Relaxed structures: Co3NiSi8

In Co3NiSi8, one Co atom in 12 (site 1 of 2) was replaced by Al, Mn or Fe. All runs used one cell of 48 atoms, in which the atoms and the lattice relaxed.

Co3NiSi8 (P4/mmm), relaxed in r2SCAN+rVV10:
{"group": "P4/mmm", "cell": {"a": 3.757, "c": 10.645}, "sites": [["Co", "1c", 0.5, 0.5, 0], ["Co", "2g", 0, 0, 0.2515], ["Ni", "1d", 0.5, 0.5, 0.5], ["Si", "4i", 0, 0.5, 0.1243], ["Si", "4i", 0, 0.5, 0.3721]]}

Co3NiSi8 (P4/mmm), relaxed in HISS:
{"group": "P4/mmm", "cell": {"a": 3.726, "c": 10.593}, "sites": [["Co", "1c", 0.5, 0.5, 0], ["Co", "2g", 0, 0, 0.2518], ["Ni", "1d", 0.5, 0.5, 0.5], ["Si", "4i", 0, 0.5, 0.1243], ["Si", "4i", 0, 0.5, 0.3718]]}

Al substituting for Co (site 1 of 2) in Co3NiSi8 (P4/mmm), 1 in 12, relaxed in r2SCAN:
{"group": "I4mm", "cell": {"a": 7.573, "c": 21.454}, "sites": [["Al", "2a", 0, 0, 0.3767], ["Co", "2a", 0, 0, 0.125], ["Co", "2a", 0, 0, 0.6268], ["Co", "2a", 0, 0, 0.8741], ["Co", "4b", 0, 0.5, 0.1256], ["Co", "4b", 0, 0.5, 0.374], ["Co", "8c", 0.2498, 0.2498, 0.0002], ["Ni", "8c", 0.2498, 0.2498, 0.7492], ["Si", "8d", 0, 0.2455, 0.9382], ["Si", "8d", 0, 0.2465, 0.8135], ["Si", "8d", 0, 0.2492, 0.5636], ["Si", "8d", 0, 0.2497, 0.1844], ["Si", "8d", 0, 0.2501, 0.0624], ["Si", "8d", 0, 0.251, 0.6854], ["Si", "8d", 0, 0.2647, 0.3091], ["Si", "8d", 0, 0.2705, 0.4435]]}

Al substituting for Co (site 1 of 2) in Co3NiSi8 (P4/mmm), 1 in 12, relaxed in PBEsol:
{"group": "I4mm", "cell": {"a": 7.575, "c": 21.434}, "sites": [["Al", "2a", 0, 0, 0.3769], ["Co", "2a", 0, 0, 0.1248], ["Co", "2a", 0, 0, 0.6269], ["Co", "2a", 0, 0, 0.8742], ["Co", "4b", 0, 0.5, 0.1255], ["Co", "4b", 0, 0.5, 0.374], ["Co", "8c", 0.2498, 0.2498, 0.0003], ["Ni", "8c", 0.2498, 0.2498, 0.7492], ["Si", "8d", 0, 0.2455, 0.9381], ["Si", "8d", 0, 0.2465, 0.8135], ["Si", "8d", 0, 0.2491, 0.5636], ["Si", "8d", 0, 0.2496, 0.1844], ["Si", "8d", 0, 0.2503, 0.0623], ["Si", "8d", 0, 0.2511, 0.6855], ["Si", "8d", 0, 0.2645, 0.3092], ["Si", "8d", 0, 0.2706, 0.4434]]}

Al substituting for Co (site 1 of 2) in Co3NiSi8 (P4/mmm), 1 in 12, relaxed in r2SCAN+rVV10:
{"group": "I4mm", "cell": {"a": 7.561, "c": 21.421}, "sites": [["Al", "2a", 0, 0, 0.3767], ["Co", "2a", 0, 0, 0.125], ["Co", "2a", 0, 0, 0.6269], ["Co", "2a", 0, 0, 0.8741], ["Co", "4b", 0, 0.5, 0.1256], ["Co", "4b", 0, 0.5, 0.374], ["Co", "8c", 0.2499, 0.2499, 0.0002], ["Ni", "8c", 0.2498, 0.2498, 0.7493], ["Si", "8d", 0, 0.2456, 0.9382], ["Si", "8d", 0, 0.2465, 0.8135], ["Si", "8d", 0, 0.2492, 0.5636], ["Si", "8d", 0, 0.2497, 0.1844], ["Si", "8d", 0, 0.2501, 0.0624], ["Si", "8d", 0, 0.251, 0.6855], ["Si", "8d", 0, 0.2644, 0.3091], ["Si", "8d", 0, 0.2705, 0.4434]]}

Al substituting for Co (site 1 of 2) in Co3NiSi8 (P4/mmm), 1 in 12, relaxed in HSE06:
{"group": "I4mm", "cell": {"a": 7.551, "c": 21.393}, "sites": [["Al", "2a", 0, 0, 0.3769], ["Co", "2a", 0, 0, 0.1246], ["Co", "2a", 0, 0, 0.6273], ["Co", "2a", 0, 0, 0.874], ["Co", "4b", 0, 0.5, 0.1257], ["Co", "4b", 0, 0.5, 0.3739], ["Co", "8c", 0.2499, 0.2499, 0.5001], ["Ni", "8c", 0.2498, 0.2498, 0.2493], ["Si", "8d", 0, 0.2452, 0.9383], ["Si", "8d", 0, 0.2463, 0.8134], ["Si", "8d", 0, 0.249, 0.5637], ["Si", "8d", 0, 0.2494, 0.1841], ["Si", "8d", 0, 0.2507, 0.0622], ["Si", "8d", 0, 0.2515, 0.6855], ["Si", "8d", 0, 0.2646, 0.3093], ["Si", "8d", 0, 0.2711, 0.4436]]}

Al substituting for Co (site 1 of 2) in Co3NiSi8 (P4/mmm), 1 in 12, relaxed in HISS:
{"group": "I4mm", "cell": {"a": 7.506, "c": 21.274}, "sites": [["Al", "2a", 0, 0, 0.377], ["Co", "2a", 0, 0, 0.1246], ["Co", "2a", 0, 0, 0.6273], ["Co", "2a", 0, 0, 0.8741], ["Co", "4b", 0, 0.5, 0.1257], ["Co", "4b", 0, 0.5, 0.3738], ["Co", "8c", 0.2498, 0.2498, 0.5001], ["Ni", "8c", 0.2497, 0.2497, 0.2494], ["Si", "8d", 0, 0.2453, 0.9383], ["Si", "8d", 0, 0.2461, 0.8134], ["Si", "8d", 0, 0.2491, 0.5637], ["Si", "8d", 0, 0.2494, 0.184], ["Si", "8d", 0, 0.2508, 0.0622], ["Si", "8d", 0, 0.2515, 0.6854], ["Si", "8d", 0, 0.2645, 0.3093], ["Si", "8d", 0, 0.2716, 0.4437]]}

Mn substituting for Co (site 1 of 2) in Co3NiSi8 (P4/mmm), 1 in 12, relaxed in r2SCAN:
{"group": "I4mm", "cell": {"a": 7.53, "c": 21.383}, "sites": [["Co", "2a", 0, 0, 0.1256], ["Co", "2a", 0, 0, 0.6255], ["Co", "2a", 0, 0, 0.8742], ["Co", "4b", 0, 0.5, 0.1256], ["Co", "4b", 0, 0.5, 0.3743], ["Co", "8c", 0.2488, 0.2488, 0.0006], ["Mn", "2a", 0, 0, 0.3749], ["Ni", "8c", 0.2487, 0.2487, 0.7493], ["Si", "8d", 0, 0.2497, 0.9377], ["Si", "8d", 0, 0.2498, 0.3136], ["Si", "8d", 0, 0.2499, 0.5621], ["Si", "8d", 0, 0.25, 0.6855], ["Si", "8d", 0, 0.25, 0.814], ["Si", "8d", 0, 0.25, 0.1862], ["Si", "8d", 0, 0.2501, 0.0626], ["Si", "8d", 0, 0.251, 0.4383]]}

Mn substituting for Co (site 1 of 2) in Co3NiSi8 (P4/mmm), 1 in 12, relaxed in PBEsol:
{"group": "I4mm", "cell": {"a": 7.526, "c": 21.377}, "sites": [["Co", "2a", 0, 0, 0.1257], ["Co", "2a", 0, 0, 0.6252], ["Co", "2a", 0, 0, 0.8743], ["Co", "4b", 0, 0.5, 0.1256], ["Co", "4b", 0, 0.5, 0.3743], ["Co", "8c", 0.2487, 0.2487, 0.0006], ["Mn", "2a", 0, 0, 0.3749], ["Ni", "8c", 0.2486, 0.2486, 0.7494], ["Si", "8d", 0, 0.2498, 0.6854], ["Si", "8d", 0, 0.2498, 0.9377], ["Si", "8d", 0, 0.2498, 0.3136], ["Si", "8d", 0, 0.25, 0.0626], ["Si", "8d", 0, 0.25, 0.814], ["Si", "8d", 0, 0.2501, 0.562], ["Si", "8d", 0, 0.2501, 0.1863], ["Si", "8d", 0, 0.2508, 0.4383]]}

Mn substituting for Co (site 1 of 2) in Co3NiSi8 (P4/mmm), 1 in 12, relaxed in r2SCAN+rVV10:
{"group": "I4mm", "cell": {"a": 7.519, "c": 21.348}, "sites": [["Co", "2a", 0, 0, 0.1256], ["Co", "2a", 0, 0, 0.6255], ["Co", "2a", 0, 0, 0.8742], ["Co", "4b", 0, 0.5, 0.1256], ["Co", "4b", 0, 0.5, 0.3743], ["Co", "8c", 0.2488, 0.2488, 0.0006], ["Mn", "2a", 0, 0, 0.3749], ["Ni", "8c", 0.2487, 0.2487, 0.7493], ["Si", "8d", 0, 0.2497, 0.9377], ["Si", "8d", 0, 0.2499, 0.3136], ["Si", "8d", 0, 0.2499, 0.6855], ["Si", "8d", 0, 0.25, 0.5621], ["Si", "8d", 0, 0.25, 0.8139], ["Si", "8d", 0, 0.25, 0.1863], ["Si", "8d", 0, 0.2501, 0.0626], ["Si", "8d", 0, 0.251, 0.4383]]}

Mn substituting for Co (site 1 of 2) in Co3NiSi8 (P4/mmm), 1 in 12, relaxed in HSE06:
{"group": "I4mm", "cell": {"a": 7.507, "c": 21.315}, "sites": [["Co", "2a", 0, 0, 0.1255], ["Co", "2a", 0, 0, 0.6255], ["Co", "2a", 0, 0, 0.8741], ["Co", "4b", 0, 0.5, 0.1258], ["Co", "4b", 0, 0.5, 0.3742], ["Co", "8c", 0.2488, 0.2488, 0.0007], ["Mn", "2a", 0, 0, 0.3747], ["Ni", "8c", 0.2486, 0.2486, 0.7493], ["Si", "8d", 0, 0.2494, 0.3138], ["Si", "8d", 0, 0.2499, 0.9377], ["Si", "8d", 0, 0.2499, 0.6854], ["Si", "8d", 0, 0.2499, 0.1862], ["Si", "8d", 0, 0.25, 0.562], ["Si", "8d", 0, 0.25, 0.4382], ["Si", "8d", 0, 0.2502, 0.8141], ["Si", "8d", 0, 0.2505, 0.0626]]}

Mn substituting for Co (site 1 of 2) in Co3NiSi8 (P4/mmm), 1 in 12, relaxed in HISS:
{"group": "I4mm", "cell": {"a": 7.463, "c": 21.206}, "sites": [["Co", "2a", 0, 0, 0.1255], ["Co", "2a", 0, 0, 0.6256], ["Co", "2a", 0, 0, 0.8741], ["Co", "4b", 0, 0.5, 0.1258], ["Co", "4b", 0, 0.5, 0.3741], ["Co", "8c", 0.2488, 0.2488, 0.0007], ["Mn", "2a", 0, 0, 0.3749], ["Ni", "8c", 0.2486, 0.2486, 0.7493], ["Si", "8d", 0, 0.249, 0.3138], ["Si", "8d", 0, 0.2499, 0.1862], ["Si", "8d", 0, 0.2499, 0.6853], ["Si", "8d", 0, 0.25, 0.562], ["Si", "8d", 0, 0.25, 0.9378], ["Si", "8d", 0, 0.25, 0.4383], ["Si", "8d", 0, 0.2501, 0.814], ["Si", "8d", 0, 0.2507, 0.0626]]}

Fe substituting for Co (site 1 of 2) in Co3NiSi8 (P4/mmm), 1 in 12, relaxed in r2SCAN:
{"group": "I4mm", "cell": {"a": 7.525, "c": 21.345}, "sites": [["Co", "2a", 0, 0, 0.1259], ["Co", "2a", 0, 0, 0.6253], ["Co", "2a", 0, 0, 0.8743], ["Co", "4b", 0, 0.5, 0.1257], ["Co", "4b", 0, 0.5, 0.3743], ["Co", "8c", 0.2493, 0.2493, 0.0003], ["Fe", "2a", 0, 0, 0.3745], ["Ni", "8c", 0.2493, 0.2493, 0.7497], ["Si", "8d", 0, 0.249, 0.3141], ["Si", "8d", 0, 0.2492, 0.4378], ["Si", "8d", 0, 0.2497, 0.6858], ["Si", "8d", 0, 0.25, 0.0624], ["Si", "8d", 0, 0.2501, 0.1863], ["Si", "8d", 0, 0.2501, 0.562], ["Si", "8d", 0, 0.2502, 0.9378], ["Si", "8d", 0, 0.2503, 0.814]]}

Fe substituting for Co (site 1 of 2) in Co3NiSi8 (P4/mmm), 1 in 12, relaxed in PBEsol:
{"group": "I4mm", "cell": {"a": 7.523, "c": 21.329}, "sites": [["Co", "2a", 0, 0, 0.1259], ["Co", "2a", 0, 0, 0.6252], ["Co", "2a", 0, 0, 0.8743], ["Co", "4b", 0, 0.5, 0.1257], ["Co", "4b", 0, 0.5, 0.3744], ["Co", "8c", 0.2493, 0.2493, 0.0003], ["Fe", "2a", 0, 0, 0.3745], ["Ni", "8c", 0.2492, 0.2492, 0.7497], ["Si", "8d", 0, 0.249, 0.3141], ["Si", "8d", 0, 0.2492, 0.4377], ["Si", "8d", 0, 0.2496, 0.6857], ["Si", "8d", 0, 0.2499, 0.0624], ["Si", "8d", 0, 0.2502, 0.1864], ["Si", "8d", 0, 0.2502, 0.5619], ["Si", "8d", 0, 0.2502, 0.9378], ["Si", "8d", 0, 0.2503, 0.814]]}

Fe substituting for Co (site 1 of 2) in Co3NiSi8 (P4/mmm), 1 in 12, relaxed in r2SCAN+rVV10:
{"group": "I4mm", "cell": {"a": 7.513, "c": 21.31}, "sites": [["Co", "2a", 0, 0, 0.1259], ["Co", "2a", 0, 0, 0.6254], ["Co", "2a", 0, 0, 0.8742], ["Co", "4b", 0, 0.5, 0.1257], ["Co", "4b", 0, 0.5, 0.3743], ["Co", "8c", 0.2493, 0.2493, 0.0003], ["Fe", "2a", 0, 0, 0.3745], ["Ni", "8c", 0.2493, 0.2493, 0.7497], ["Si", "8d", 0, 0.249, 0.314], ["Si", "8d", 0, 0.2492, 0.4378], ["Si", "8d", 0, 0.2497, 0.6858], ["Si", "8d", 0, 0.25, 0.0624], ["Si", "8d", 0, 0.2501, 0.1863], ["Si", "8d", 0, 0.2501, 0.562], ["Si", "8d", 0, 0.2502, 0.9377], ["Si", "8d", 0, 0.2503, 0.814]]}

Fe substituting for Co (site 1 of 2) in Co3NiSi8 (P4/mmm), 1 in 12, relaxed in HSE06:
{"group": "I4mm", "cell": {"a": 7.498, "c": 21.299}, "sites": [["Co", "2a", 0, 0, 0.126], ["Co", "2a", 0, 0, 0.6253], ["Co", "2a", 0, 0, 0.8742], ["Co", "4b", 0, 0.5, 0.1258], ["Co", "4b", 0, 0.5, 0.3742], ["Co", "8c", 0.2493, 0.2493, 0.0004], ["Fe", "2a", 0, 0, 0.3742], ["Ni", "8c", 0.2491, 0.2491, 0.7497], ["Si", "8d", 0, 0.2488, 0.4377], ["Si", "8d", 0, 0.2489, 0.3141], ["Si", "8d", 0, 0.2497, 0.6856], ["Si", "8d", 0, 0.25, 0.0624], ["Si", "8d", 0, 0.2502, 0.1863], ["Si", "8d", 0, 0.2502, 0.5619], ["Si", "8d", 0, 0.2504, 0.9378], ["Si", "8d", 0, 0.2504, 0.8141]]}

Fe substituting for Co (site 1 of 2) in Co3NiSi8 (P4/mmm), 1 in 12, relaxed in HISS:
{"group": "I4mm", "cell": {"a": 7.457, "c": 21.178}, "sites": [["Co", "2a", 0, 0, 0.1261], ["Co", "2a", 0, 0, 0.6253], ["Co", "2a", 0, 0, 0.8741], ["Co", "4b", 0, 0.5, 0.1259], ["Co", "4b", 0, 0.5, 0.3742], ["Co", "8c", 0.2493, 0.2493, 0.0004], ["Fe", "2a", 0, 0, 0.3741], ["Ni", "8c", 0.249, 0.249, 0.7497], ["Si", "8d", 0, 0.2488, 0.4377], ["Si", "8d", 0, 0.249, 0.3141], ["Si", "8d", 0, 0.2497, 0.6856], ["Si", "8d", 0, 0.25, 0.0625], ["Si", "8d", 0, 0.2502, 0.1863], ["Si", "8d", 0, 0.2502, 0.5619], ["Si", "8d", 0, 0.2504, 0.9378], ["Si", "8d", 0, 0.2505, 0.8141]]}
